Crystal record: TaReS2Se2 (P-6m2)

This crystal was built from TaMoS2Se2 (P-6m2; itself made from MoS2 by substitution) by replacing Mo by Re.

We optimised the atoms and lattice with plane-wave PBE+D3(BJ) in GPAW, keeping the symmetry.

Computing times, on virtual CPUs of a shared server
Method | k-points | One run
PBE+D3(BJ) (GPAW) | 12×12×3 | 3.1 min on 2 CPUs
One run is the wall time to compute the 6-atom cell from scratch, at fixed geometry with those k-points, plus any analysis of its bands, orbitals and charges, which differs between methods.

A machine-learned potential finds that this structure, once disturbed, distorts and gains at least 24 meV per atom. The density of states is a broadened average over interpolated bands, and can be 20% or more from the value at the Fermi level itself. The formation energy's elemental references include the S8 molecule. The spins were started parallel, and another order may lie lower.

Method | Formation energy (eV/atom) | Spin moment per atom (μB) | Volume per atom (Å³) | Density of states at E_F (states/eV per atom)
PBE+D3(BJ) | −0.689 | 0.05 | 18.62 | 0.68

It has no band gap in PBE+D3(BJ), and the states at the Fermi level are mainly Re d and Ta d.

data_TaReS2Se2
_symmetry_space_group_name_H-M 'P-6m2'
_symmetry_Int_Tables_number 187
_cell_length_a 3.294
_cell_length_b 3.294
_cell_length_c 11.883
_cell_angle_alpha 90
_cell_angle_beta 90
_cell_angle_gamma 120
loop_
_atom_site_label
_atom_site_fract_x
_atom_site_fract_y
_atom_site_fract_z
S1 0.3333 0.6667 0.132
Se1 0.6667 0.3333 0.3614
Re1 0.3333 0.6667 0.5
Ta1 0.6667 0.3333 0